Relaxed structures: Mg5Ag4Zn

Films of Mg5Ag4Zn were cut with (110) or (101) faces. Each has the bulk's composition, and bare surfaces. Indices refer to the conventional cell of the ordered crystal (P4/mmm). On the cubic axes of the simpler crystal in which Zn and Ag aren't told apart, (110) is of the type {110} and (101) is of the type {510}. The in-plane lattice was held at the bulk's, and all atoms relaxed.

Mg5Ag4Zn (P4/mmm), relaxed in PBEsol:
{"group": "P4/mmm", "cell": {"a": 3.323, "c": 15.956}, "sites": [["Ag", "2h", 0.5, 0.5, 0.1004], ["Ag", "2h", 0.5, 0.5, 0.3007], ["Mg", "1a", 0, 0, 0], ["Mg", "2g", 0, 0, 0.2001], ["Mg", "2g", 0, 0, 0.3994], ["Zn", "1d", 0.5, 0.5, 0.5]]}

Mg5Ag4Zn (P4/mmm), relaxed in r2SCAN+rVV10:
{"group": "P4/mmm", "cell": {"a": 3.322, "c": 16.018}, "sites": [["Ag", "2h", 0.5, 0.5, 0.1005], ["Ag", "2h", 0.5, 0.5, 0.3011], ["Mg", "1a", 0, 0, 0], ["Mg", "2g", 0, 0, 0.2004], ["Mg", "2g", 0, 0, 0.4], ["Zn", "1d", 0.5, 0.5, 0.5]]}

The (110) surface of Mg5Ag4Zn (P4/mmm), 9.4 Å film, relaxed in r2SCAN:
40
Lattice="16.0837 0 0 0 4.7185 0 0 0 20.0485" pbc="T T F"
Mg 6.445 2.359 6.279
Mg 9.639 2.359 6.279
Mg 3.233 2.359 6.426
Mg 12.851 2.359 6.426
Zn 8.042 0 6.547
Mg 0 2.359 6.451
Ag 4.892 0 6.636
Ag 11.192 0 6.636
Ag 1.615 0 6.654
Ag 14.468 0 6.654
Zn 8.042 2.359 8.585
Ag 4.925 2.359 8.716
Ag 11.158 2.359 8.716
Ag 1.635 2.359 8.795
Ag 14.448 2.359 8.795
Mg 0 0 8.915
Mg 3.273 0 8.918
Mg 6.499 0 8.934
Mg 9.584 0 8.934
Mg 12.81 0 8.918
Mg 0 2.359 11.133
Mg 3.273 2.359 11.13
Mg 6.499 2.359 11.115
Mg 9.584 2.359 11.115
Mg 12.81 2.359 11.13
Ag 1.635 0 11.254
Ag 4.925 0 11.332
Ag 11.158 0 11.332
Ag 14.448 0 11.254
Zn 8.042 0 11.463
Ag 1.615 2.359 13.394
Ag 4.892 2.359 13.412
Ag 11.192 2.359 13.412
Ag 14.468 2.359 13.394
Zn 8.042 2.359 13.502
Mg 0 0 13.597
Mg 3.233 0 13.623
Mg 12.851 0 13.623
Mg 6.445 0 13.769
Mg 9.639 0 13.769

The (110) surface of Mg5Ag4Zn (P4/mmm), 9.4 Å film, relaxed in PBEsol:
40
Lattice="15.9567 0 0 0 4.6987 0 0 0 20.0485" pbc="T T F"
Mg 6.374 2.349 6.27
Mg 9.582 2.349 6.27
Mg 0 2.349 6.419
Mg 3.199 2.349 6.398
Mg 12.758 2.349 6.398
Zn 7.978 0 6.566
Ag 1.596 0 6.679
Ag 4.832 0 6.661
Ag 11.125 0 6.661
Ag 14.36 0 6.679
Zn 7.978 2.349 8.59
Ag 4.869 2.349 8.692
Ag 11.088 2.349 8.692
Ag 1.617 2.349 8.758
Ag 14.34 2.349 8.758
Mg 0 0 8.944
Mg 3.235 0 8.943
Mg 12.722 0 8.943
Mg 6.427 0 8.951
Mg 9.53 0 8.951
Mg 0 2.349 11.105
Mg 3.235 2.349 11.105
Mg 6.427 2.349 11.098
Mg 9.53 2.349 11.098
Mg 12.722 2.349 11.105
Ag 1.617 0 11.291
Ag 14.34 0 11.291
Ag 4.869 0 11.357
Ag 11.088 0 11.357
Zn 7.978 0 11.458
Ag 1.596 2.349 13.37
Ag 4.832 2.349 13.388
Ag 11.125 2.349 13.388
Ag 14.36 2.349 13.37
Zn 7.978 2.349 13.482
Mg 0 0 13.629
Mg 3.199 0 13.65
Mg 12.758 0 13.65
Mg 6.374 0 13.778
Mg 9.582 0 13.778

The (101) surface of Mg5Ag4Zn (P4/mmm), 9.8 Å film, relaxed in r2SCAN:
30
Lattice="16.4262 0 0 0 3.3365 0 0 0 22.1055" pbc="T T F"
Mg 9.213 0 6.567
Ag 1.537 1.668 6.681
Mg 12.553 0 7.205
Ag 4.419 1.668 7.23
Zn 7.21 1.668 7.573
Mg 15.85 0 7.686
Ag 10.627 1.668 8.339
Mg 2.553 0 8.606
Ag 13.936 1.668 8.989
Mg 5.603 0 9.14
Mg 8.651 0 9.611
Ag 0.554 1.668 9.8
Mg 11.925 0 10.316
Ag 3.764 1.668 10.586
Mg 15.061 0 11.053
Zn 6.847 1.668 11.053
Ag 9.931 1.668 11.519
Mg 1.77 0 11.789
Ag 13.141 1.668 12.305
Mg 5.043 0 12.495
Mg 8.092 0 12.966
Ag 16.185 1.668 13.117
Mg 11.142 0 13.5
Ag 3.068 1.668 13.767
Mg 14.271 0 14.419
Zn 6.485 1.668 14.533
Mg 1.142 0 14.9
Ag 9.275 1.668 14.875
Ag 12.158 1.668 15.425
Mg 4.482 0 15.538

The (101) surface of Mg5Ag4Zn (P4/mmm), 9.8 Å film, relaxed in PBEsol:
30
Lattice="16.2989 0 0 0 3.3225 0 0 0 22.1055" pbc="T T F"
Mg 9.172 0 6.576
Ag 1.53 1.661 6.726
Mg 12.471 0 7.204
Ag 4.376 1.661 7.245
Zn 7.122 1.661 7.517
Mg 15.723 0 7.686
Ag 10.568 1.661 8.375
Mg 2.545 0 8.636
Ag 13.824 1.661 9.009
Mg 5.561 0 9.135
Mg 8.579 0 9.586
Ag 0.54 1.661 9.786
Mg 11.839 0 10.333
Ag 3.76 1.661 10.609
Mg 14.944 0 11.053
Zn 6.794 1.661 11.053
Ag 9.829 1.661 11.497
Mg 1.75 0 11.773
Ag 13.049 1.661 12.32
Mg 5.01 0 12.519
Mg 8.028 0 12.97
Ag 16.063 1.661 13.096
Mg 11.044 0 13.47
Ag 3.021 1.661 13.73
Mg 14.164 0 14.419
Zn 6.466 1.661 14.589
Mg 1.118 0 14.902
Ag 9.213 1.661 14.861
Ag 12.059 1.661 15.38
Mg 4.417 0 15.529

The (101) surface of Mg5Ag4Zn (P4/mmm), 9.8 Å film, relaxed in r2SCAN+rVV10:
30
Lattice="16.359 0 0 0 3.3216 0 0 0 22.1055" pbc="T T F"
Mg 9.182 0 6.57
Ag 1.541 1.661 6.687
Mg 12.51 0 7.197
Ag 4.405 1.661 7.236
Zn 7.184 1.661 7.586
Mg 15.784 0 7.678
Ag 10.591 1.661 8.356
Mg 2.543 0 8.613
Ag 13.879 1.661 9
Mg 5.578 0 9.148
Mg 8.617 0 9.611
Ag 0.548 1.661 9.797
Mg 11.883 0 10.319
Ag 3.745 1.661 10.59
Mg 14.999 0 11.053
Zn 6.819 1.661 11.053
Ag 9.894 1.661 11.515
Mg 1.756 0 11.787
Ag 13.091 1.661 12.309
Mg 5.022 0 12.495
Mg 8.061 0 12.958
Ag 16.119 1.661 13.105
Mg 11.096 0 13.493
Ag 3.048 1.661 13.75
Mg 14.214 0 14.427
Zn 6.455 1.661 14.519
Mg 1.129 0 14.908
Ag 9.234 1.661 14.869
Ag 12.097 1.661 15.418
Mg 4.457 0 15.535
